Relaxed structures: Ag2CoSn

Films of Ag2CoSn with (100) faces were cut to different thicknesses. Each has the bulk's composition, and bare surfaces. Indices refer to the conventional cell of the ordered crystal (P4/nmm). On the tetragonal axes of the simpler crystal in which Ag and Sn aren't told apart, (100) is of the type {110}. The in-plane lattice was held at the bulk's, and all atoms relaxed.

The (100) surface of Ag2CoSn (P4/nmm), 4.1 Å film, relaxed in PBEsol (GPAW):
8
Lattice="4.0768 0 0 0 7.6929 0 0 0 15.0392" pbc="T T F"
Ag 3.058 1.881 6.36
Sn 3.058 6.017 6.361
Ag 1.019 3.906 6.537
Co 1.019 7.616 6.888
Co 3.058 0.076 8.151
Ag 3.058 3.787 8.502
Sn 1.019 1.676 8.678
Ag 1.019 5.812 8.679

The (100) surface of Ag2CoSn (P4/nmm), 6.1 Å film, relaxed in PBEsol (GPAW):
12
Lattice="4.0768 0 0 0 7.6929 0 0 0 17.0784" pbc="T T F"
Ag 3.058 1.717 6.433
Ag 1.019 3.871 6.418
Sn 3.058 6.215 6.4
Co 1.019 7.643 7.054
Sn 1.019 1.907 8.539
Ag 3.058 3.817 8.539
Ag 1.019 5.627 8.539
Co 3.058 7.684 8.539
Co 1.019 7.643 10.025
Ag 3.058 1.717 10.645
Ag 1.019 3.871 10.66
Sn 3.058 6.215 10.678

The (100) surface of Ag2CoSn (P4/nmm), 8.2 Å film, relaxed in PBEsol (GPAW):
16
Lattice="4.0768 0 0 0 7.6929 0 0 0 19.1175" pbc="T T F"
Ag 3.058 1.745 6.443
Sn 3.058 6.107 6.387
Ag 1.019 3.919 6.528
Co 1.019 7.584 6.715
Sn 1.019 1.598 8.533
Ag 3.058 3.854 8.491
Co 3.058 7.654 8.508
Ag 1.019 5.853 8.631
Ag 3.058 1.84 10.486
Co 1.019 0.039 10.61
Ag 1.019 3.839 10.627
Sn 3.058 6.095 10.584
Co 3.058 0.109 12.402
Ag 3.058 3.774 12.589
Sn 1.019 1.586 12.731
Ag 1.019 5.948 12.674
